Relaxed structures: MnTi2O4

A uniaxial stress strained MnTi2O4 along [001]. Positive strain is tensile. Indices refer to the conventional cell of the ordered crystal (Fd-3m). The atoms and the rest of the lattice relaxed, so that the only stress is the imposed one.

MnTi2O4 (Fd-3m), spin-polarized, relaxed in PBEsol (VASP):
{"group": "Fd-3m", "origin": 2, "cell": {"a": 8.465}, "sites": [["Mn", "8b", 0.125, 0.125, 0.625], ["O", "32e", 0.0097, 0.0097, 0.2403], ["Ti", "16c", 0, 0, 0]]}

MnTi2O4 (Fd-3m), +1% uniaxial strain along [001], spin-polarized, relaxed in PBEsol (VASP):
{"group": "I4_1/amd", "origin": 2, "cell": {"a": 5.961, "c": 8.55}, "sites": [["Mn", "4a", 0, 0.25, 0.875], ["O", "16h", 0, 0.0175, 0.2616], ["Ti", "8d", 0, 0, 0.5]]}

MnTi2O4 (Fd-3m), +2% uniaxial strain along [001], spin-polarized, relaxed in PBEsol (VASP):
{"group": "I4_1/amd", "origin": 2, "cell": {"a": 5.937, "c": 8.635}, "sites": [["Mn", "4a", 0, 0.25, 0.875], ["O", "16h", 0, 0.0157, 0.2634], ["Ti", "8d", 0, 0, 0.5]]}

MnTi2O4 (Fd-3m), +3% uniaxial strain along [001], spin-polarized, relaxed in PBEsol (VASP):
{"group": "I4_1/amd", "origin": 2, "cell": {"a": 5.912, "c": 8.719}, "sites": [["Mn", "4a", 0, 0.25, 0.875], ["O", "16h", 0, 0.0139, 0.2652], ["Ti", "8d", 0, 0, 0.5]]}

MnTi2O4 (Fd-3m), +3% uniaxial strain along [001], other dimensions held, spin-polarized, relaxed in PBEsol (VASP):
{"group": "I4_1/amd", "origin": 2, "cell": {"a": 5.986, "c": 8.719}, "sites": [["Mn", "4a", 0, 0.25, 0.875], ["O", "16h", 0, 0.0168, 0.2638], ["Ti", "8d", 0, 0, 0.5]]}
